Cubic NaRbKAs from first principles

NaRbKAs was modelled from CsRbKAs (F-43m) by replacing Cs by Na.

Method
Structure relaxed by HSE06 in the program VASP. Also run on that structure: TASK (VASP). Relaxed separately: r2SCAN (VASP) and the machine-learned potential PET-MAD-S 1.6.

Computing times, on virtual CPUs of a shared Intel Xeon server
Method | k-points | One run
HSE06 (VASP) | 4×4×4 | not given
r2SCAN (VASP) | 8×8×8 | not given
TASK (VASP) | 8×8×8 | not given
SCAN (GPAW) | 8×8×8 | 98 s on 2 CPUs
HSE12s (VASP) | 3×3×3 | not given
PET-MAD-S 1.6 | n/a | under 1 s on 1 CPU
One run is the wall time to compute the 4-atom cell from scratch, at fixed geometry with those k-points, plus any analysis of its bands, orbitals and charges, which differs between methods. Semilocal runs correct the energies, forces and stresses of HSE06 (VASP) and HSE12s (VASP) for a coarse k-mesh, and a single run's time leaves them out.

A machine-learned potential finds that this structure, once disturbed, distorts and gains at least 124 meV per atom. TASK is a meta-GGA for band gaps, whose exchange depends strongly on the kinetic energy density, with LDA correlation.

Structure
The crystal is cubic (F-43m). Its primitive cell in JSON:
{"lattice_angstrom": [[0.0, 4.0793, 4.0793], [4.0793, 0.0, 4.0793], [4.0793, 4.0793, 0.0]], "species": ["K", "As", "Rb", "Na"], "fractional": [[0.25, 0.25, 0.25], [0.5, 0.5, 0.5], [0.75, 0.75, 0.75], [0.0, 0.0, 0.0]]}

Properties
Method | Band gap (eV) | Formation energy (eV/atom) | Volume per atom (Å³) | Highest phonon at Γ (cm⁻¹)
HSE06 | 0.31 | −0.191 | 33.94 | n/a
r2SCAN | 0.30 | −0.282 | 33.67 | n/a
PET-MAD-S 1.6 | n/a | −0.285 | 33.39 | 127
TASK | 1.70 | n/a | n/a | n/a

In HSE06 the conduction edge is mainly Na s and As s.

Stability
At 0 K, PBEsol in the program Quantum ESPRESSO finds a vibration that is very soft or unstable.